Crystal record: LiInTe2 (R-3m)

This crystal was built from CuSbSe2 (R-3m; itself made from SnSe by substitution) by replacing Se by Te, then replacing Sb by In, then replacing Cu by Li.

Structure relaxed by PBEsol in a DFT program. Relaxed separately: r2SCAN+SOC and the machine-learned potential SevenNet-l3i5.

Computing times, on virtual CPUs of a shared Intel Xeon (Granite Rapids) server
Method | k-points | One run
PBEsol | 10×10×10 | 39 s on 1 CPU
r2SCAN+SOC | 10×10×10 | 97 s on 4 CPUs
SevenNet-l3i5 | n/a | under 1 s on 1 CPU
One run is the wall time to compute the 4-atom cell from scratch, at fixed geometry with those k-points, plus any analysis of its bands, orbitals and charges, which differs between methods.

The density of states is a broadened average over interpolated bands, and can be 20% or more from the value at the Fermi level itself. The orbitals' densities at the program's own Fermi level add up to more than the PBEsol density of states. Two such values in three are over 10% too low, and some by half. The Fermi velocity is from interpolated bands, which at times puts it 10 to 20% too low.

Formation energy (eV/atom): PBEsol gives −0.515, r2SCAN+SOC gives −0.660, SevenNet-l3i5 gives −0.529
Volume per atom (Å³): PBEsol gives 26.25, r2SCAN+SOC gives 27.51, SevenNet-l3i5 gives 27.85
Bulk modulus (GPa): PBEsol gives 35, SevenNet-l3i5 gives 31
Density of states at E_F (states/eV per atom): PBEsol gives 0.23, r2SCAN+SOC gives 0.09
Shear modulus (GPa): PBEsol gives 21, SevenNet-l3i5 gives 13
Debye temperature from elasticity (K): PBEsol gives 206, SevenNet-l3i5 gives 166
Highest phonon at Γ (cm⁻¹): PBEsol gives 235, SevenNet-l3i5 gives 163
Mean Fermi velocity (10⁵ m/s): PBEsol gives 3.8

It has no band gap in PBEsol, and the states at the Fermi level are mainly Te p.

A sample of this composition has been made, with a cell that fits I-42d (quoted by Reshak et al., 2016).

At 0 K, PBEsol finds no imaginary vibration at the zone centre, though SevenNet-l3i5 finds a vibration that is very soft or unstable.

The crystal is trigonal (R-3m). Its primitive cell in extended XYZ format, in Å:
4
Lattice="-4.1792 0 0 2.0896 -3.6193 0 2.0896 1.2064 6.9425" pbc="T T T"
Li 0 0 0
Te 0 -2.413 1.739
Te 0 0 5.203
In 2.09 -1.206 3.471